Monoclinic Ca4Mg2BiAsSb2 from first principles

This crystal was derived from Ba2HgAsSb (P21/m) by replacing 50% of the As by Bi in an ordered pattern, then replacing Hg by Mg, then replacing Ba by Ca.

Structure relaxed by PBEsol in our DFT code. Relaxed separately: the hybrid HSE06 (our DFT code) and the machine-learned potential PET-MAD-S 1.6.

Computing times, on virtual CPUs of a shared AMD EPYC server
Method | k-points | One run
PBEsol (our DFT code) | 3×5×3 | 36 s on 1 CPU
HLE17 (VASP) | 3×5×3 | not given
r2SCAN (VASP) | 3×5×3 | not given
HSE06 (our DFT code) | 2×4×2 | 2.3 min on 1 CPU
HSE12s (VASP) | 2×3×2 | not given
HSE06 (VASP) | 2×4×2 | not given
PET-MAD-S 1.6 | n/a | under 1 s on 1 CPU
One run is the wall time to compute the 10-atom cell from scratch, at fixed geometry with those k-points, plus any analysis of its bands, orbitals and charges, which differs between methods. Semilocal runs correct the energies, forces and stresses of HSE06 (our DFT code) and HSE06 (VASP) for a coarse k-mesh, and a single run's time leaves them out.

An atom moved by 1.2 Å as the cell relaxed, so its bonds may not be those that it was built with. The cell's proportions changed by 42% as it relaxed. Spin-orbit coupling is left out of the properties listed below, though the crystal holds Bi and Sb. The HSE06 k-mesh is coarse, which can put its gap about 0.05 eV off.

Band gap (eV): PBEsol gives 0.50, HSE06 gives 1.18
Formation energy (eV/atom): PBEsol gives −0.877, HSE06 gives −0.988, PET-MAD-S 1.6 gives −1.039
Volume per atom (Å³): PBEsol gives 28.03, HSE06 gives 28.96, PET-MAD-S 1.6 gives 28.78
Bulk modulus (GPa): PBEsol gives 39, HSE06 gives 39, PET-MAD-S 1.6 gives 38

In PBEsol the gap is direct; the valence edge is mainly Sb p, Bi p and As p. Local-orbital PBEsol in the program CP2K has no result, as it failed a test of convergence.

At 0 K, PBEsol finds no imaginary vibration at the zone centre.

The crystal is monoclinic (Pm). Its primitive cell in POSCAR format:
Ca4Mg2BiAsSb2
1.0
7.9866 0 1.7391
0 4.5531 0
-1.2225 0 7.4413
Bi As Sb Ca Mg
1 1 2 4 2
Direct
0.9107 0.75 0.7345
0.1017 0.25 0.2591
0.5985 0.75 0.2417
0.3919 0.25 0.76
0.2327 0.75 0.4856
0.7704 0.25 0.4969
0.1803 0.75 0.0055
0.8254 0.25 0.0186
0.575 0.75 0.8384
0.4135 0.25 0.1596